Relaxed structures: V2Pt3Zn

In V2Pt3Zn, a fraction x of the V atoms was replaced by Nb. Every composition used one cell of 12 atoms with 4 of these sites, and the atoms and the lattice relaxed.

V2Pt3Zn (P4/mmm), relaxed in r2SCAN-L (VASP):
{"group": "P4/mmm", "cell": {"a": 2.748, "c": 11.403}, "sites": [["Pt", "1c", 0.5, 0.5, 0], ["Pt", "2h", 0.5, 0.5, 0.3307], ["V", "2g", 0, 0, 0.1691], ["Zn", "1b", 0, 0, 0.5]]}

NbV3Pt6Zn2 (I4mm), relaxed in PBEsol (our DFT code):
{"group": "I4mm", "cell": {"a": 3.867, "c": 22.802}, "sites": [["Nb", "2a", 0, 0, 0.0845], ["Pt", "4b", 0, 0.5, 0.1689], ["Pt", "4b", 0, 0.5, 0.3342], ["Pt", "4b", 0, 0.5, 0.4968], ["V", "2a", 0, 0, 0.4142], ["V", "2a", 0, 0, 0.5851], ["V", "2a", 0, 0, 0.9136], ["Zn", "2a", 0, 0, 0.2517], ["Zn", "2a", 0, 0, 0.7512]]}

NbVPt3Zn (I4/mmm), relaxed in PBEsol (our DFT code):
{"group": "I4/mmm", "cell": {"a": 3.898, "c": 23.008}, "sites": [["Nb", "4e", 0, 0, 0.1643], ["Pt", "4d", 0, 0.5, 0.25], ["Pt", "8g", 0, 0.5, 0.0807], ["V", "4e", 0, 0, 0.3369], ["Zn", "2a", 0, 0, 0], ["Zn", "2b", 0, 0, 0.5]]}

NbVPt3Zn (I4/mmm), relaxed in r2SCAN-L (VASP):
{"group": "I4/mmm", "cell": {"a": 3.947, "c": 23.227}, "sites": [["Nb", "4e", 0, 0, 0.1644], ["Pt", "4d", 0, 0.5, 0.25], ["Pt", "8g", 0, 0.5, 0.0807], ["V", "4e", 0, 0, 0.3368], ["Zn", "2a", 0, 0, 0], ["Zn", "2b", 0, 0, 0.5]]}

NbVPt3Zn (I4/mmm), relaxed in r2SCAN+SOC (our DFT code):
{"group": "I4/mmm", "cell": {"a": 3.918, "c": 23.101}, "sites": [["Nb", "4e", 0, 0, 0.1641], ["Pt", "4d", 0, 0.5, 0.25], ["Pt", "8g", 0, 0.5, 0.0802], ["V", "4e", 0, 0, 0.3369], ["Zn", "2a", 0, 0, 0], ["Zn", "2b", 0, 0, 0.5]]}

NbVPt3Zn (I4/mmm), relaxed in HSE06 (our DFT code):
{"group": "I4/mmm", "cell": {"a": 3.911, "c": 23.101}, "sites": [["Nb", "4e", 0, 0, 0.1644], ["Pt", "4d", 0, 0.5, 0.25], ["Pt", "8g", 0, 0.5, 0.0809], ["V", "4e", 0, 0, 0.3364], ["Zn", "2a", 0, 0, 0], ["Zn", "2b", 0, 0, 0.5]]}

Nb3VPt6Zn2 (I4mm), relaxed in PBEsol (our DFT code):
{"group": "I4mm", "cell": {"a": 3.936, "c": 23.08}, "sites": [["Nb", "2a", 0, 0, 0.0866], ["Nb", "2a", 0, 0, 0.586], ["Nb", "2a", 0, 0, 0.9128], ["Pt", "4b", 0, 0.5, 0.1722], ["Pt", "4b", 0, 0.5, 0.3303], ["Pt", "4b", 0, 0.5, 0.4975], ["V", "2a", 0, 0, 0.4123], ["Zn", "2a", 0, 0, 0.2514], ["Zn", "2a", 0, 0, 0.7509]]}

Nb2Pt3Zn (P4/mmm), relaxed in r2SCAN (our DFT code):
{"group": "P4/mmm", "cell": {"a": 2.83, "c": 11.608}, "sites": [["Nb", "2g", 0, 0, 0.1755], ["Pt", "1c", 0.5, 0.5, 0], ["Pt", "2h", 0.5, 0.5, 0.3462], ["Zn", "1b", 0, 0, 0.5]]}

Nb2Pt3Zn (P4/mmm), relaxed in PBEsol (our DFT code):
{"group": "P4/mmm", "cell": {"a": 2.812, "c": 11.56}, "sites": [["Nb", "2g", 0, 0, 0.1751], ["Pt", "1c", 0.5, 0.5, 0], ["Pt", "2h", 0.5, 0.5, 0.3452], ["Zn", "1b", 0, 0, 0.5]]}

Nb2Pt3Zn (P4/mmm), relaxed in r2SCAN+SOC (our DFT code):
{"group": "P4/mmm", "cell": {"a": 2.827, "c": 11.612}, "sites": [["Nb", "2g", 0, 0, 0.1754], ["Pt", "1c", 0.5, 0.5, 0], ["Pt", "2h", 0.5, 0.5, 0.3463], ["Zn", "1b", 0, 0, 0.5]]}

Nb2Pt3Zn (P4/mmm), relaxed in HSE06 (our DFT code):
{"group": "P4/mmm", "cell": {"a": 2.816, "c": 11.65}, "sites": [["Nb", "2g", 0, 0, 0.1748], ["Pt", "1c", 0.5, 0.5, 0], ["Pt", "2h", 0.5, 0.5, 0.3443], ["Zn", "1b", 0, 0, 0.5]]}
